Relaxed structures: AgIn2

The amount of Y in AgIn2 was varied, by putting it in place of one Ag atom in cells of 24 and 12 atoms. In each cell the atoms and the lattice relaxed.

Y substituting for Ag in AgIn2 (I4/mcm), 12.5% Y, relaxed in r2SCAN:
24
Lattice="-0.188 -6.9389 5.9029 -6.9393 -0.188 5.9031 -6.8574 -0.1064 -5.808" pbc="T T T"
Y -6.28 -0.708 -4.347
In -8.29 -2.407 -2.572
In -4.086 -0.849 -2.125
Ag -6.834 -0.181 -1.333
In -5.947 -2.532 0.116
In -2.196 -1.29 0.131
In -9.515 -1.122 0.139
In -8.049 -4.859 0.204
Ag -3.581 -3.489 1.509
Ag -10.935 -3.183 1.556
In -8.163 -2.645 2.647
In -9.256 -6.066 2.907
In -5.781 -4.873 2.886
In -4.538 -1.122 2.9
In -2.335 -5.655 3
Ag -10.411 -3.759 4.317
Ag -6.888 -0.235 4.35
Ag -3.5 -3.599 4.603
In -6.223 -2.983 5.141
In -11.707 -5.827 5.685
In -8.354 -4.924 5.92
In -4.614 -5.848 6.273
Ag -7.138 -7.06 7.411
In -6.137 -4.495 8.782

Y substituting for Ag in AgIn2 (I4/mcm), 12.5% Y, relaxed in PBEsol:
24
Lattice="-0.1944 -6.875 5.8465 -6.8803 -0.1939 5.8472 -6.7837 -0.0984 -5.7345" pbc="T T T"
Y -6.292 -0.623 -4.289
In -8.151 -2.433 -2.559
In -4.108 -0.895 -2.169
Ag -6.795 -0.163 -1.314
In -5.888 -2.508 0.11
In -9.362 -1.164 0.134
In -2.222 -1.235 0.112
In -7.996 -4.774 0.21
Ag -3.548 -3.456 1.501
Ag -10.78 -3.203 1.557
In -8.081 -2.591 2.72
In -9.208 -5.984 2.906
In -2.372 -5.666 2.948
In -5.77 -4.783 2.886
In -4.496 -1.116 2.892
Ag -10.319 -3.727 4.342
Ag -6.84 -0.209 4.316
Ag -3.471 -3.568 4.508
In -6.109 -2.897 5.168
In -11.549 -5.833 5.676
In -8.217 -4.823 5.901
In -4.608 -5.802 6.13
Ag -7.071 -7.003 7.348
In -6.038 -4.516 8.715

Y substituting for Ag in AgIn2 (I4/mcm), 25% Y, relaxed in r2SCAN:
12
Lattice="0.0001 0.0001 -5.9924 0.3224 6.9258 -0.0004 6.9258 0.3224 -0.0004" pbc="T T T"
In 2.508 1.491 -5.908
In 5.738 2.446 -5.91
In 4.854 5.989 -5.9
Ag 3.153 4.086 -4.483
Y 0.704 6.535 -4.483
In 4.793 1.5 -3.055
In 1.25 2.385 -3.065
In 5.748 4.731 -3.057
In 3.019 6.262 -2.384
Ag 3.65 3.589 -1.486
Ag 0.323 6.916 -1.486
In 0.977 4.22 -0.589

Y substituting for Ag in AgIn2 (I4/mcm), 25% Y, relaxed in PBEsol:
12
Lattice="-0.0034 -0.0034 -5.9038 0.3187 6.8643 0.0038 6.8643 0.3187 0.0038" pbc="T T T"
In 2.476 1.441 -5.848
In 5.703 2.461 -5.811
In 4.804 5.934 -5.81
Ag 3.163 4.005 -4.412
Y 0.669 6.499 -4.412
In 4.708 1.466 -3.013
In 1.235 2.365 -3.014
In 5.727 4.693 -2.976
In 2.967 6.18 -2.38
Ag 6.85 0.322 -1.46
Ag 3.613 3.559 -1.46
In 0.992 4.205 -0.54
